Relaxed structures: Ru

The outermost plane of Ru on both faces of a (111) film of Ru was replaced by Co, Cu or Rh. The film has 5 atoms in its cell. They relaxed, at the in-plane lattice that an earlier step gave it.

A (111) film of Ru, about 11 Å thick, relaxed in PBEsol (GPAW):
5
Lattice="2.6647 0 0 -1.3324 2.3077 0 0 0 21.6989" pbc="T T F"
Ru 0 1.538 6.577
Ru 1.332 0.769 8.653
Ru 0 0 10.849
Ru 0 1.538 13.046
Ru 1.332 0.769 15.121

A (111) film of Ru, about 11 Å thick, with Co for the outermost Ru, spin-polarized, relaxed in PBEsol (GPAW):
5
Lattice="2.6647 0 0 -1.3324 2.3077 0 0 0 21.5459" pbc="T T F"
Co 0 1.538 6.616
Ru 1.332 0.769 8.602
Ru 0 0 10.773
Ru 0 1.538 12.944
Co 1.332 0.769 14.93

A (111) film of Ru, about 11 Å thick, with Cu for the outermost Ru, relaxed in PBEsol (GPAW):
5
Lattice="2.6647 0 0 -1.3324 2.3077 0 0 0 21.5459" pbc="T T F"
Cu 0 1.538 6.526
Ru 1.332 0.769 8.651
Ru 0 0 10.773
Ru 0 1.538 12.895
Cu 1.332 0.769 15.02

A (111) film of Ru, about 11 Å thick, with Rh for the outermost Ru, relaxed in PBEsol (GPAW):
5
Lattice="2.6647 0 0 -1.3324 2.3077 0 0 0 21.5459" pbc="T T F"
Rh 0 1.538 6.479
Ru 1.332 0.769 8.614
Ru 0 0 10.773
Ru 0 1.538 12.932
Rh 1.332 0.769 15.067
